Crystal record: TiVPb2S8 (P-3m1)

TiVPb2S8 was built from TiVSn2S8 (P-3m1; itself made from SnS2 by substitution) by replacing Sn by Pb.

How was it computed?
Structure relaxed by r2SCAN+D3(BJ) in our DFT code. Relaxed separately: rVV10 (our DFT code).

Computing times, on virtual CPUs of a shared AMD EPYC server
Method | k-points | One run
r2SCAN+D3(BJ) (our DFT code) | 10×10×1 | 82 s on 1 CPU
r2SCAN+D3(BJ) (GPAW) | 10×10×1 | not given
rVV10 (our DFT code) | 10×10×1 | 63 s on 1 CPU
MS0 (VASP) | 10×10×1 | not given
r2SCAN (our DFT code) | 10×10×1 | 53 s on 1 CPU
HSE06+D3(BJ) (our DFT code) | 10×10×1 | 1.9 min on 8 CPUs
PBEsol+DMFT (w2dynamics) | 10×10×2 | not given
One run is the wall time to compute the 12-atom cell from scratch, at fixed geometry with those k-points, plus any analysis of its bands, orbitals and charges, which differs between methods. DMFT's k-points and times are for primitive cells, which can have fewer atoms, and one run covers its bands and all the iterations of its loop.

A machine-learned potential finds that this structure, once disturbed, distorts and gains at least 10 meV per atom. r2SCAN+D3(BJ) tends to overstate a metal's moments. The formation energy's elemental references include the S8 molecule. Bulk TiVPb2S8 was computed with parallel spins. At its relaxed geometry under rVV10, the lower of two antiparallel starts ends within 15 meV per magnetic atom, so the true order is left open.

What does the calculation predict?
Property | Method and value
Formation energy (eV/atom) | r2SCAN+D3(BJ) gives −0.663, rVV10 gives −0.564
Spin moment per atom (μB) | r2SCAN+D3(BJ) gives 0.08, rVV10 gives 0.09
Volume per atom (Å³) | r2SCAN+D3(BJ) gives 21.40, rVV10 gives 22.01
Bulk modulus (GPa) | rVV10 gives 39

It has no band gap in r2SCAN+D3(BJ), and the states at the Fermi level are mainly V d and S p. Local-orbital LDA in the program CP2K has no result, as it failed a test of convergence. Dynamical mean-field theory (PBEsol+DMFT in w2dynamics; U = 4.9 eV and J = 0.64 eV on V d; a static U of 3 eV on S p) describes the paramagnet at 600 K. Such results depend on U and J, and some true Mott insulators stay metals. The paramagnet is a metal whose quasiparticles are damped, so its mass enhancement is rough. It has a mass enhancement of 2.1 and unscreened d moments of up to 1.3 μB.

What is known of its stability?
At 0 K, rVV10 finds it unstable, with imaginary vibration at the zone centre (down to 151i cm⁻¹).

Where are the atoms?
The crystal is trigonal (P-3m1). Its primitive cell in extended XYZ format, in Å:
12
Lattice="-1.8009 -3.1192 0 3.6017 0 0 0 0 22.8558" pbc="T T T"
S 1.801 -1.04 1.259
S 0 -2.079 3.998
S 1.801 -1.04 7.209
S 0 -2.079 10.106
S 1.801 -1.04 12.75
S 0 -2.079 15.647
S 1.801 -1.04 18.858
S 0 -2.079 21.597
Ti 0 0 11.428
V 0 0 0
Pb 0 0 5.604
Pb 0 0 17.252